Relaxed structures: VAuZn2

Films of VAuZn2 with (110) faces were cut to different thicknesses. Each has the bulk's composition, and bare surfaces. The in-plane lattice was held at the bulk's, and all atoms relaxed.

VAuZn2 (P4/mmm), relaxed in PBEsol (Quantum ESPRESSO):
{"group": "P4/mmm", "cell": {"a": 2.734, "c": 7.652}, "sites": [["Au", "1b", 0, 0, 0.5], ["V", "1a", 0, 0, 0], ["Zn", "2h", 0.5, 0.5, 0.2406]]}

The (110) surface of VAuZn2 (P4/mmm), 3.9 Å film, relaxed in PBEsol (Quantum ESPRESSO):
8
Lattice="7.6544 0 0 0 3.8668 0 0 0 14.9328" pbc="T T F"
Au 3.827 1.933 6.196
Zn 2.043 0 6.534
Zn 5.611 0 6.534
V 0 1.933 6.769
V 0 0 8.164
Zn 2.043 1.933 8.399
Zn 5.611 1.933 8.399
Au 3.827 0 8.736

The (110) surface of VAuZn2 (P4/mmm), 5.8 Å film, relaxed in PBEsol (Quantum ESPRESSO):
12
Lattice="7.6544 0 0 0 3.8668 0 0 0 16.8655" pbc="T T F"
Au 3.827 1.933 6.298
Zn 1.924 0 6.453
Zn 5.731 0 6.453
V 0 1.933 7.051
V 0 0 8.433
Au 3.827 0 8.433
Zn 2.104 1.933 8.433
Zn 5.55 1.933 8.433
V 0 1.933 9.814
Zn 1.924 0 10.413
Zn 5.731 0 10.413
Au 3.827 1.933 10.567

The (110) surface of VAuZn2 (P4/mmm), 7.7 Å film, relaxed in PBEsol (Quantum ESPRESSO):
16
Lattice="7.6544 0 0 0 3.8668 0 0 0 18.7983" pbc="T T F"
Au 3.827 1.933 6.345
Zn 1.901 0 6.494
Zn 5.754 0 6.494
V 0 1.933 6.781
V 0 0 8.403
Au 3.827 0 8.4
Zn 1.917 1.933 8.45
Zn 5.737 1.933 8.45
Zn 1.917 0 10.349
Zn 5.737 0 10.349
V 0 1.933 10.395
Au 3.827 1.933 10.398
V 0 0 12.017
Zn 1.901 1.933 12.304
Zn 5.754 1.933 12.304
Au 3.827 0 12.454
